Monoclinic InGaNAs from first principles

InGaNAs was built from InGaPAs (Cm; itself made from GaAs by substitution) by replacing P by N.

We optimised the atoms and lattice with plane-wave PBE in VASP, keeping the symmetry. For comparison we relaxed it with r2SCAN+D3(BJ) (our DFT code) and revPBE+D3(BJ) (our DFT code).

Computing times, on virtual CPUs of a shared Intel Xeon (Granite Rapids) server
Method | k-points | One run
PBE (VASP) | 9×6×9 | not given
revPBE+D3(BJ) (our DFT code) | 9×6×9 | 3.6 min on 1 CPU
r2SCAN+D3(BJ) (our DFT code) | 9×6×9 | 3.2 min on 2 CPUs
HSE06 (our DFT code) | 5×4×5 | 8.7 min on 2 CPUs
One run is the wall time to compute the 8-atom cell from scratch, at fixed geometry with those k-points, plus any analysis of its bands, orbitals and charges, which differs between methods.

The cell's proportions changed by 30% as it relaxed. A machine-learned potential finds that this structure, once disturbed, distorts and gains at least 35 meV per atom. The density of states is a broadened average over interpolated bands, and can be 20% or more from the value at the Fermi level itself.

Property | PBE | r2SCAN+D3(BJ) | revPBE+D3(BJ)
Formation energy (eV/atom) | 0.081 | −0.030 | 0.093
Volume per atom (Å³) | 19.44 | 18.41 | 18.39
Density of states at E_F (states/eV per atom) | 0.37 | 0.33 | 0.34

It has no band gap in PBE. With 13×8×13 k-points in place of 9×6×9, PBE gives a density of states at E_F of 0.41 states/eV per atom. The machine-learned potential MACE-MPA-0 has no result, as it relaxes the crystal to another structure.

In PBE it is unstable against its elements.

The crystal is monoclinic (Cm). Its primitive cell in fractional coordinates:
a, b, c = 3.223, 7.263, 7.606 Å; α, β, γ = 116°, 102.23°, 90°
N 0.96 0.6392 0.92
N 0.6584 0.9812 0.3167
Ga 0.5099 0.8075 0.0197
Ga 0.2163 0.9353 0.4326
As 0.2001 0.5728 0.4001
As 0.4099 0.045 0.8198
In 0.7886 0.3823 0.5773
In 0.0049 0.3847 0.0098